Sn4B2TeSe (P-6m2)

This crystal was derived from Zr4C2TeSe (P-6m2) by replacing Zr by Sn, then replacing C by B.

We optimised the atoms and lattice with plane-wave r2SCAN in our DFT code, keeping the symmetry. For comparison we relaxed it with PBEsol (our DFT code), the machine-learned potential PET-MAD-S 1.6 and the hybrid HSE12 (our DFT code).

Computing times, on virtual CPUs of a shared AMD EPYC server
Method | k-points | One run
r2SCAN (our DFT code) | 11×11×3 | 64 s on 1 CPU
r2SCAN (VASP) | 11×11×3 | not given
PBEsol (our DFT code) | 11×11×3 | 30 s on 1 CPU
SCAN (VASP) | 11×11×3 | not given
MS1 (VASP) | 11×11×3 | not given
HSE06 (our DFT code) | 9×9×3 | 74 s on 6 CPUs
HSE12 (our DFT code) | 9×9×3 | 89 s on 6 CPUs
PET-MAD-S 1.6 | n/a | under 1 s on 1 CPU
One run is the wall time to compute the 8-atom cell from scratch, at fixed geometry with those k-points, plus any analysis of its bands, orbitals and charges, which differs between methods.

HSE12 tends to make a metal's bands too wide and its moments too large, so a GGA is often nearer to measurement. HSE12 is a refit of the screened hybrid HSE06, with more exact exchange. The density of states is a broadened average over interpolated bands, and can be 20% or more from the value at the Fermi level itself.

data_Sn4B2TeSe
_symmetry_space_group_name_H-M 'P-6m2'
_symmetry_Int_Tables_number 187
_cell_length_a 3.749
_cell_length_b 3.749
_cell_length_c 13.654
_cell_angle_alpha 90
_cell_angle_beta 90
_cell_angle_gamma 120
loop_
_atom_site_label
_atom_site_fract_x
_atom_site_fract_y
_atom_site_fract_z
B1 0.3333 0.6667 0.2579
Se1 0 0 0.5
Sn1 0.6667 0.3333 0.3527
Sn2 0 0 0.1688
Te1 0.6667 0.3333 0

At 0 K, PBEsol finds no imaginary vibration at the zone centre, though PET-MAD-S 1.6 finds a vibration that is very soft or unstable. In r2SCAN it is unstable against its elements.

Property | r2SCAN | PBEsol | PET-MAD-S 1.6 | HSE12
Formation energy (eV/atom) | 0.361 | 0.267 | 0.390 | n/a
Volume per atom (Å³) | 20.77 | 20.24 | 20.77 | 20.32
Density of states at E_F (states/eV per atom) | 0.32 | 0.33 | n/a | 0.28
Highest phonon at Γ (cm⁻¹) | n/a | 351 | 334 | n/a

It has no band gap in r2SCAN, and the states at the Fermi level are mainly B p, Te p and Sn p. It has none in HSE06 or HSE12 either.